Crystal record: InB3N3Sb (P3m1)

InB3N3Sb was modelled from GaAl3N3Sb (P3m1; itself made from AlN by substitution) by replacing Ga by In, then replacing Al by B.

How was it computed?
Structure relaxed by rev-vdW-DF2 in the program VASP.

Computing times, on virtual CPUs of a shared Intel Xeon server
Method | k-points | One run
rev-vdW-DF2 (VASP) | 16×16×3 | 2.7 min on 1 CPU
rMS-RPBEl (VASP) | 16×16×3 | 3.9 min on 1 CPU
r2SCAN+rVV10 (VASP) | 16×16×3 | 4.7 min on 2 CPUs
HSE06 (VASP) | 16×16×4 | 60 min on 16 CPUs
RPA@r2SCAN (VASP) | n/a | 64 min on 16 CPUs
One run is the wall time to compute the 8-atom cell from scratch, at fixed geometry with those k-points, plus any analysis of its bands, orbitals and charges, which differs between methods. HSE06 (VASP) takes its exact exchange from every second k-point along each axis. The RPA's time for a cell covers about twenty starts of its program, on the primitive cell and several k-meshes, which count as one run.

A machine-learned potential finds that this structure, once disturbed, distorts and gains at least 22 meV per atom. The density of states is a broadened average over interpolated bands, and can be 20% or more from the value at the Fermi level itself.

Where are the atoms?
{"space_group": "P3m1 (No. 156)", "abc_angstrom": [2.747, 2.747, 12.937], "angles": [90, 90, 120], "sites": [["N", "1a", 0, 0, 0.113], ["N", "1b", 0.3333, 0.6667, 0.9498], ["N", "1a", 0, 0, 0.7894], ["B", "1b", 0.3333, 0.6667, 0.1481], ["B", "1b", 0.3333, 0.6667, 0.8246], ["B", "1a", 0, 0, 0.9877], ["In", "1a", 0, 0, 0.613], ["Sb", "1b", 0.3333, 0.6667, 0.3343]]}

What does the calculation predict?
Method | Formation energy (eV/atom) | Volume per atom (Å³) | Density of states at E_F (states/eV per atom)
rev-vdW-DF2 | −0.429 | 10.57 | 0.09

It has no band gap in rev-vdW-DF2. It has none in HSE06 either.

What is known of its stability?
The RPA's numerical error is about 5 meV per atom in a crystal with a clear gap and 15 in one without, or at times three times that, so it doesn't resolve smaller differences. In RPA@r2SCAN (VASP), at the rev-vdW-DF2 geometry and so with some strain energy, this crystal's formation energy from the elements is −0.386 eV/atom.